Relaxed structures: Ir3Si

In Ir3Si, one Si atom in 8 was replaced by Li, Co or Zn. All runs used one cell of 32 atoms, in which the atoms and the lattice relaxed.

Li substituting for Si in Ir3Si (I4/mcm), 1 in 8, relaxed in r2SCAN:
{"group": "I-4m2", "cell": {"a": 7.391, "c": 16.004}, "sites": [["Ir", "8g", 0.2472, 0.2472, 0], ["Ir", "8h", 0.2477, 0.2523, 0.75], ["Ir", "8i", 0, 0.1851, 0.8744], ["Ir", "8i", 0, 0.186, 0.3733], ["Ir", "8i", 0, 0.3125, 0.6233], ["Ir", "8i", 0, 0.3157, 0.1258], ["Li", "2b", 0, 0, 0.5], ["Si", "2a", 0, 0, 0], ["Si", "2c", 0, 0.5, 0.25], ["Si", "2d", 0, 0.5, 0.75], ["Si", "4e", 0, 0, 0.2506], ["Si", "4f", 0, 0.5, 0.0006]]}

Li substituting for Si in Ir3Si (I4/mcm), 1 in 8, relaxed in PBEsol:
{"group": "I-4m2", "cell": {"a": 7.363, "c": 15.972}, "sites": [["Ir", "8g", 0.248, 0.248, 0], ["Ir", "8h", 0.2479, 0.2521, 0.75], ["Ir", "8i", 0, 0.186, 0.8746], ["Ir", "8i", 0, 0.1867, 0.3736], ["Ir", "8i", 0, 0.3116, 0.6235], ["Ir", "8i", 0, 0.3148, 0.1257], ["Li", "2b", 0, 0, 0.5], ["Si", "2a", 0, 0, 0], ["Si", "2c", 0, 0.5, 0.25], ["Si", "2d", 0, 0.5, 0.75], ["Si", "4e", 0, 0, 0.2505], ["Si", "4f", 0, 0.5, 0.0005]]}

Co substituting for Si in Ir3Si (I4/mcm), 1 in 8, spin-polarized, relaxed in r2SCAN:
{"group": "I-4m2", "cell": {"a": 7.405, "c": 16.015}, "sites": [["Co", "2b", 0, 0, 0.5], ["Ir", "8g", 0.2495, 0.2495, 0], ["Ir", "8h", 0.2488, 0.2512, 0.75], ["Ir", "8i", 0, 0.1852, 0.8755], ["Ir", "8i", 0, 0.1862, 0.3721], ["Ir", "8i", 0, 0.3142, 0.6245], ["Ir", "8i", 0, 0.3158, 0.1255], ["Si", "2a", 0, 0, 0], ["Si", "2c", 0, 0.5, 0.25], ["Si", "2d", 0, 0.5, 0.75], ["Si", "4e", 0, 0, 0.2489], ["Si", "4f", 0, 0.5, 0.0001]]}

Co substituting for Si in Ir3Si (I4/mcm), 1 in 8, spin-polarized, relaxed in PBEsol:
{"group": "I-4m2", "cell": {"a": 7.379, "c": 15.954}, "sites": [["Co", "2b", 0, 0, 0.5], ["Ir", "8g", 0.247, 0.247, 0.5], ["Ir", "8h", 0.2496, 0.2504, 0.75], ["Ir", "8i", 0, 0.1863, 0.8764], ["Ir", "8i", 0, 0.1864, 0.3726], ["Ir", "8i", 0, 0.3129, 0.6253], ["Ir", "8i", 0, 0.3148, 0.1251], ["Si", "2a", 0, 0, 0], ["Si", "2c", 0, 0.5, 0.25], ["Si", "2d", 0, 0.5, 0.75], ["Si", "4e", 0, 0, 0.2485], ["Si", "4f", 0, 0.5, 0.5003]]}

Zn substituting for Si in Ir3Si (I4/mcm), 1 in 8, relaxed in r2SCAN:
{"group": "I-4m2", "cell": {"a": 7.404, "c": 16.068}, "sites": [["Ir", "8g", 0.246, 0.246, 0], ["Ir", "8h", 0.2481, 0.2519, 0.75], ["Ir", "8i", 0, 0.1847, 0.8744], ["Ir", "8i", 0, 0.1871, 0.3707], ["Ir", "8i", 0, 0.3142, 0.6241], ["Ir", "8i", 0, 0.3158, 0.1256], ["Si", "2a", 0, 0, 0], ["Si", "2c", 0, 0.5, 0.25], ["Si", "2d", 0, 0.5, 0.75], ["Si", "4e", 0, 0, 0.2492], ["Si", "4f", 0, 0.5, 0.0005], ["Zn", "2b", 0, 0, 0.5]]}

Zn substituting for Si in Ir3Si (I4/mcm), 1 in 8, relaxed in PBEsol:
{"group": "I-4m2", "cell": {"a": 7.374, "c": 16.042}, "sites": [["Ir", "8g", 0.2466, 0.2466, 0], ["Ir", "8h", 0.2482, 0.2518, 0.75], ["Ir", "8i", 0, 0.1856, 0.8745], ["Ir", "8i", 0, 0.1879, 0.3711], ["Ir", "8i", 0, 0.3132, 0.6243], ["Ir", "8i", 0, 0.3147, 0.1256], ["Si", "2a", 0, 0, 0], ["Si", "2c", 0, 0.5, 0.25], ["Si", "2d", 0, 0.5, 0.75], ["Si", "4e", 0, 0, 0.2493], ["Si", "4f", 0, 0.5, 0.0004], ["Zn", "2b", 0, 0, 0.5]]}
